Relaxed structures: Mo4S5Se3

In Mo4S5Se3, one Mo atom in 12 (site 1 of 4) was replaced by Sc, Fe or W. All runs used one cell of 36 atoms, in which the atoms and the lattice relaxed.

Fe substituting for Mo (site 1 of 4) in Mo4S5Se3 (P3m1), 1 in 12, spin-polarized, relaxed in PBE+D3(BJ) (VASP):
{"group": "P31m", "cell": {"a": 5.523, "c": 24.584}, "sites": [["Fe", "1a", 0, 0, 0.8782], ["Mo", "1a", 0, 0, 0.3815], ["Mo", "2b", "1/3", "2/3", 0.3815], ["Mo", "2b", "1/3", "2/3", 0.8781], ["Mo", "3c", 0, 0.3333, 0.6251], ["Mo", "3c", 0, 0.3335, 0.1184], ["S", "1a", 0, 0, 0.056], ["S", "1a", 0, 0, 0.5619], ["S", "1a", 0, 0, 0.688], ["S", "2b", "1/3", "2/3", 0.0556], ["S", "2b", "1/3", "2/3", 0.562], ["S", "2b", "1/3", "2/3", 0.6884], ["S", "3c", 0, 0.3175, 0.9378], ["S", "3c", 0, 0.3333, 0.444], ["Se", "1a", 0, 0, 0.1883], ["Se", "2b", "1/3", "2/3", 0.1883], ["Se", "3c", 0, 0.3204, 0.8093], ["Se", "3c", 0, 0.3333, 0.3115]]}

W substituting for Mo (site 1 of 4) in Mo4S5Se3 (P3m1), 1 in 12, relaxed in PBE+D3(BJ) (VASP):
{"group": "P31m", "cell": {"a": 5.536, "c": 24.65}, "sites": [["Mo", "1a", 0, 0, 0.3816], ["Mo", "2b", "1/3", "2/3", 0.3816], ["Mo", "2b", "1/3", "2/3", 0.877], ["Mo", "3c", 0, 0.3333, 0.6244], ["Mo", "3c", 0, 0.3333, 0.1194], ["S", "1a", 0, 0, 0.0571], ["S", "1a", 0, 0, 0.5615], ["S", "1a", 0, 0, 0.6873], ["S", "2b", "1/3", "2/3", 0.0571], ["S", "2b", "1/3", "2/3", 0.5615], ["S", "2b", "1/3", "2/3", 0.6873], ["S", "3c", 0, 0.3331, 0.9396], ["S", "3c", 0, 0.3333, 0.4439], ["Se", "1a", 0, 0, 0.189], ["Se", "2b", "1/3", "2/3", 0.189], ["Se", "3c", 0, "1/3", 0.3119], ["Se", "3c", 0, 0.3337, 0.8073], ["W", "1a", 0, 0, 0.8773]]}
